Crystal record: Nb3ZrBi2P2 (P3m1)

This crystal was derived from Hf3ZrBi2P2 (P3m1) by replacing Hf by Nb.

The geometry is from r2SCAN (our DFT code, 500 eV cutoff) under symmetry constraints. Values from the hybrid HSE06 (our DFT code), PBEsol (our DFT code) and the machine-learned potential PET-OMat-S follow a separate relaxation.

Computing times, on virtual CPUs of a shared Intel Xeon server
Method | k-points | One run
r2SCAN (our DFT code) | 11×11×3 | 3 min on 1 CPU
PBEsol (our DFT code) | 11×11×3 | 1.7 min on 1 CPU
OFR2 (VASP) | 11×11×3 | not given
r2SCAN+SOC (our DFT code) | 11×11×3 | 3.6 min on 2 CPUs
HSE06 (our DFT code) | 9×9×3 | 2.3 min on 6 CPUs
PET-OMat-S | n/a | under 1 s on 1 CPU
One run is the wall time to compute the 8-atom cell from scratch, at fixed geometry with those k-points, plus any analysis of its bands, orbitals and charges, which differs between methods.

The formation energy's elemental references include orthorhombic P. HSE06 tends to make a metal's bands too wide and its moments too large, so a GGA is often nearer to measurement. The density of states is a broadened average over interpolated bands, and can be 20% or more from the value at the Fermi level itself.

The crystal is trigonal (P3m1). Its primitive cell in fractional coordinates:
a, b, c = 3.77, 3.77, 13.156 Å; α, β, γ = 90°, 90°, 120°
P 0.6667 0.3333 0.3999
P 0.6667 0.3333 0.9087
Zr 0.3333 0.6667 0.8062
Nb 0 0 0.9975
Nb 0 0 0.3116
Nb 0.3333 0.6667 0.4894
Bi 0 0 0.6438
Bi 0.3333 0.6667 0.1544

At 0 K, PBEsol finds no imaginary vibration at the zone centre, though PET-OMat-S finds it unstable, with imaginary vibration in a supercell of 32 atoms (down to 42i cm⁻¹).

Formation energy (eV/atom): r2SCAN gives −0.618, HSE06 gives −0.652, PBEsol gives −0.605, PET-OMat-S gives −0.505
Volume per atom (Å³): r2SCAN gives 20.24, HSE06 gives 19.81, PBEsol gives 19.70, PET-OMat-S gives 20.50
Bulk modulus (GPa): r2SCAN gives 127, PBEsol gives 132, PET-OMat-S gives 118
Density of states at E_F (states/eV per atom): r2SCAN gives 0.55, HSE06 gives 0.44, PBEsol gives 0.56
Shear modulus (GPa): r2SCAN gives 57, PBEsol gives 58, PET-OMat-S gives 50
Debye temperature from elasticity (K): r2SCAN gives 313, PBEsol gives 314, PET-OMat-S gives 294

It has no band gap in r2SCAN, and the states at the Fermi level are mainly Nb d. It has none in HSE06 either.